Relaxed structures: Mg2Ge3ZnS6

Hydrostatic pressure was applied to Mg2Ge3ZnS6. The atoms and the lattice relaxed at each pressure.

Mg2Ge3ZnS6 (P2/m), at 3 GPa, relaxed in r2SCAN (VASP):
{"group": "P2/m", "cell": {"a": 6.373, "b": 3.684, "c": 9.023, "beta": 90.11}, "sites": [["Ge", "1a", 0, 0, 0], ["Ge", "2m", 0.3341, 0, 0.6687], ["Mg", "2n", 0.1672, 0.5, 0.3332], ["S", "1c", 0, 0, 0.5], ["S", "1h", 0.5, 0.5, 0.5], ["S", "2m", 0.3358, 0, 0.1632], ["S", "2n", 0.1683, 0.5, 0.8349], ["Zn", "1e", 0.5, 0.5, 0]]}

Mg2Ge3ZnS6 (P2/m), at 3 GPa, relaxed in PBEsol (VASP):
{"group": "P2/m", "cell": {"a": 6.326, "b": 3.662, "c": 8.958, "beta": 90.08}, "sites": [["Ge", "1a", 0, 0, 0], ["Ge", "2m", 0.3339, 0, 0.6685], ["Mg", "2n", 0.1673, 0.5, 0.3325], ["S", "1c", 0, 0, 0.5], ["S", "1h", 0.5, 0.5, 0.5], ["S", "2m", 0.3369, 0, 0.1621], ["S", "2n", 0.1688, 0.5, 0.8352], ["Zn", "1e", 0.5, 0.5, 0]]}

Mg2Ge3ZnS6 (P2/m), at 6 GPa, relaxed in r2SCAN (VASP):
{"group": "P2/m", "cell": {"a": 6.302, "b": 3.645, "c": 8.929, "beta": 90.12}, "sites": [["Ge", "1a", 0, 0, 0], ["Ge", "2m", 0.3342, 0, 0.6685], ["Mg", "2n", 0.167, 0.5, 0.3331], ["S", "1c", 0, 0, 0.5], ["S", "1h", 0.5, 0.5, 0.5], ["S", "2m", 0.3354, 0, 0.1635], ["S", "2n", 0.1683, 0.5, 0.8349], ["Zn", "1e", 0.5, 0.5, 0]]}

Mg2Ge3ZnS6 (P2/m), at 6 GPa, relaxed in PBEsol (VASP):
{"group": "P2/m", "cell": {"a": 6.258, "b": 3.624, "c": 8.864, "beta": 90.08}, "sites": [["Ge", "1a", 0, 0, 0], ["Ge", "2m", 0.3339, 0, 0.6685], ["Mg", "2n", 0.1672, 0.5, 0.3324], ["S", "1c", 0, 0, 0.5], ["S", "1h", 0.5, 0.5, 0.5], ["S", "2m", 0.3364, 0, 0.1624], ["S", "2n", 0.1688, 0.5, 0.8352], ["Zn", "1e", 0.5, 0.5, 0]]}

Mg2Ge3ZnS6 (P2/m), at 9 GPa, relaxed in r2SCAN (VASP):
{"group": "P2/m", "cell": {"a": 6.242, "b": 3.61, "c": 8.845, "beta": 90.14}, "sites": [["Ge", "1a", 0, 0, 0], ["Ge", "2m", 0.3343, 0, 0.6684], ["Mg", "2n", 0.1669, 0.5, 0.333], ["S", "1c", 0, 0, 0.5], ["S", "1h", 0.5, 0.5, 0.5], ["S", "2m", 0.3351, 0, 0.1637], ["S", "2n", 0.1683, 0.5, 0.8349], ["Zn", "1e", 0.5, 0.5, 0]]}

Mg2Ge3ZnS6 (P2/m), at 9 GPa, relaxed in PBEsol (VASP):
{"group": "P2/m", "cell": {"a": 6.199, "b": 3.591, "c": 8.781, "beta": 90.1}, "sites": [["Ge", "1a", 0, 0, 0], ["Ge", "2m", 0.334, 0, 0.6684], ["Mg", "2n", 0.1671, 0.5, 0.3323], ["S", "1c", 0, 0, 0.5], ["S", "1h", 0.5, 0.5, 0.5], ["S", "2m", 0.3361, 0, 0.1626], ["S", "2n", 0.1687, 0.5, 0.8352], ["Zn", "1e", 0.5, 0.5, 0]]}
